Relaxed structures: Nb2MoO8

Biaxial strain was applied to Nb2MoO8 in the (001) plane. Positive strain is tensile. Indices refer to the conventional cell of the ordered crystal (P1). The atoms and the rest of the lattice relaxed, so that the only stress is the imposed one.

Nb2MoO8 (P1), relaxed in LDA (SIESTA):
11
Lattice="0.0038 -3.8159 0.0009 3.8846 0.0027 -0.0026 0.0558 -1.9101 10.124" pbc="T T T"
O 2.143 -3.768 0.015
O 0.245 -1.886 0.514
O 0.283 -3.794 2.147
O 2.269 -1.858 2.638
Nb 0.443 -1.893 2.664
O 0.312 -1.975 4.549
O 0.391 -4.001 6.396
Mo 0.585 -2.252 6.396
O 2.329 -2.115 6.394
O 0.305 -1.976 8.24
Nb 0.136 -5.711 10.124

Nb2MoO8 (P1), +0.8% biaxial strain in the (001) plane, relaxed in r2SCAN (our DFT code):
11
Lattice="0.0084 -3.8854 0.0002 4.0138 -0.0019 0.0009 0.069 -1.9428 10.0343" pbc="T T T"
O 2.227 -3.874 0.026
Nb 3.997 -3.876 0.014
O 0.235 -1.935 0.485
O 0.312 -3.877 2.15
Nb 0.562 -1.931 2.625
O 2.333 -1.928 2.608
O 0.323 -1.98 4.507
O 0.438 -4.022 6.339
Mo 0.666 -2.304 6.341
O 2.376 -2.152 6.341
O 0.312 -1.981 8.169

Nb2MoO8 (P1), +0.8% biaxial strain in the (001) plane, relaxed in PBEsol (our DFT code):
11
Lattice="0.0065 -3.8755 -0.0001 3.984 0.0001 0 0.0653 -1.9372 10.0367" pbc="T T T"
O 2.205 -3.858 0.023
Nb 3.986 -3.863 0.016
O 0.236 -1.928 0.487
O 0.305 -3.865 2.147
Nb 0.537 -1.926 2.624
O 2.319 -1.919 2.607
O 0.321 -1.977 4.505
O 0.428 -4.02 6.341
Mo 0.644 -2.293 6.343
O 2.363 -2.144 6.342
O 0.311 -1.979 8.174

Nb2MoO8 (P1), +0.8% biaxial strain in the (001) plane, relaxed in LDA (SIESTA):
11
Lattice="0.0039 -3.8463 0 3.9172 0.0026 -0.0013 0.0597 -1.9226 10.0566" pbc="T T T"
Nb 0.044 -3.829 0.012
O 2.151 -3.812 0.026
O 0.236 -1.904 0.5
O 0.29 -3.828 2.141
Nb 0.476 -1.906 2.633
O 2.292 -1.889 2.609
O 0.314 -1.975 4.515
O 0.413 -4.02 6.353
Mo 0.606 -2.273 6.355
O 2.349 -2.131 6.352
O 0.306 -1.977 8.189

Nb2MoO8 (P1), +1.6% biaxial strain in the (001) plane, relaxed in r2SCAN (our DFT code):
11
Lattice="0.0085 -3.9162 0.0001 4.0456 -0.0019 0 0.0672 -1.9579 9.9789" pbc="T T T"
O 2.246 -3.903 0.032
Nb 4.011 -3.904 0.023
O 0.226 -1.949 0.477
O 0.319 -3.907 2.142
Nb 0.579 -1.944 2.6
O 2.344 -1.942 2.585
O 0.321 -1.994 4.48
O 0.456 -4.049 6.305
Mo 0.681 -2.333 6.306
O 2.388 -2.176 6.306
O 0.31 -1.995 8.127

Nb2MoO8 (P1), +1.6% biaxial strain in the (001) plane, relaxed in PBEsol (our DFT code):
11
Lattice="0.0066 -3.9062 0 4.0156 0.0001 -0.0006 0.0643 -1.9526 9.9802" pbc="T T T"
O 2.223 -3.889 0.031
Nb 3.999 -3.891 0.026
O 0.227 -1.942 0.478
O 0.313 -3.895 2.141
Nb 0.555 -1.938 2.598
O 2.332 -1.934 2.585
O 0.32 -1.99 4.477
O 0.445 -4.048 6.305
Mo 0.659 -2.322 6.307
O 2.376 -2.169 6.306
O 0.308 -1.992 8.131

Nb2MoO8 (P1), +1.6% biaxial strain in the (001) plane, relaxed in LDA (SIESTA):
11
Lattice="0.0039 -3.8768 -0.0004 3.9483 0.0027 -0.0014 0.0602 -1.9368 9.999" pbc="T T T"
Nb 0.022 -3.855 0.022
O 2.166 -3.843 0.034
O 0.229 -1.918 0.488
O 0.297 -3.857 2.137
Nb 0.501 -1.917 2.607
O 2.308 -1.905 2.586
O 0.313 -1.984 4.486
O 0.428 -4.047 6.316
Mo 0.621 -2.303 6.318
O 2.362 -2.156 6.316
O 0.304 -1.987 8.145

Nb2MoO8 (P1), +2.4% biaxial strain in the (001) plane, relaxed in r2SCAN (our DFT code):
11
Lattice="0.0086 -3.9471 0 4.0775 -0.0019 -0.0014 0.0643 -1.9732 9.9253" pbc="T T T"
O 2.266 -3.933 0.037
Nb 4.027 -3.931 0.031
O 0.217 -1.963 0.47
O 0.327 -3.936 2.135
Nb 0.594 -1.956 2.576
O 2.355 -1.955 2.564
O 0.319 -2.008 4.453
O 0.472 -4.077 6.271
Mo 0.694 -2.361 6.272
O 2.4 -2.201 6.272
O 0.307 -2.009 8.085

Nb2MoO8 (P1), +2.4% biaxial strain in the (001) plane, relaxed in PBEsol (our DFT code):
11
Lattice="0.0066 -3.937 0 4.0472 0.0001 -0.0017 0.0621 -1.9679 9.9255" pbc="T T T"
O 2.242 -3.919 0.037
Nb 4.013 -3.919 0.034
O 0.217 -1.956 0.47
O 0.321 -3.925 2.134
Nb 0.572 -1.95 2.572
O 2.343 -1.948 2.563
O 0.318 -2.004 4.45
O 0.461 -4.075 6.271
Mo 0.673 -2.351 6.272
O 2.388 -2.194 6.272
O 0.306 -2.006 8.089

Nb2MoO8 (P1), +2.4% biaxial strain in the (001) plane, relaxed in LDA (SIESTA):
11
Lattice="0.004 -3.9073 -0.0002 3.9794 0.0027 -0.0014 0.0607 -1.9526 9.9372" pbc="T T T"
O 2.177 -3.876 0.043
Nb 3.975 -3.88 0.031
O 0.218 -1.933 0.477
O 0.304 -3.887 2.131
Nb 0.523 -1.93 2.578
O 2.324 -1.922 2.561
O 0.313 -1.996 4.456
O 0.448 -4.074 6.278
Mo 0.642 -2.331 6.279
O 2.38 -2.18 6.278
O 0.303 -1.999 8.098

Nb2MoO8 (P1), +2.4% biaxial strain in the (001) plane, other dimensions held, relaxed in r2SCAN (our DFT code):
11
Lattice="0.0086 -3.9471 0.0001 4.0775 -0.0019 0.0014 0.0713 -1.9734 10.0912" pbc="T T T"
O 2.299 -3.946 0.03
Nb 4.061 -3.945 0.023
O 0.237 -1.975 0.492
O 0.325 -3.948 2.158
Nb 0.578 -1.969 2.632
O 2.341 -1.969 2.618
O 0.33 -2.009 4.529
O 0.453 -4.052 6.375
Mo 0.676 -2.334 6.377
O 2.383 -2.174 6.376
O 0.322 -2.01 8.219

Nb2MoO8 (P1), +2.4% biaxial strain in the (001) plane, other dimensions held, relaxed in PBEsol (our DFT code):
11
Lattice="0.0066 -3.937 0 4.0472 0.0001 0.0002 0.0669 -1.968 10.0944" pbc="T T T"
O 2.275 -3.933 0.029
Nb 4.048 -3.933 0.025
O 0.237 -1.969 0.494
O 0.319 -3.937 2.156
Nb 0.555 -1.965 2.63
O 2.329 -1.963 2.619
O 0.328 -2.006 4.527
O 0.441 -4.048 6.377
Mo 0.653 -2.321 6.379
O 2.37 -2.164 6.378
O 0.319 -2.007 8.225

Nb2MoO8 (P1), +2.4% biaxial strain in the (001) plane, other dimensions held, relaxed in LDA (SIESTA):
11
Lattice="0.004 -3.9073 -0.0001 3.9794 0.0027 -0.0023 0.0582 -1.9531 10.1214" pbc="T T T"
Nb 0.038 -3.901 0.02
O 2.213 -3.894 0.029
O 0.239 -1.949 0.505
O 0.303 -3.902 2.152
Nb 0.501 -1.947 2.641
O 2.308 -1.94 2.623
O 0.319 -1.998 4.539
O 0.419 -4.042 6.394
Mo 0.612 -2.295 6.395
O 2.353 -2.143 6.393
O 0.312 -2 8.246
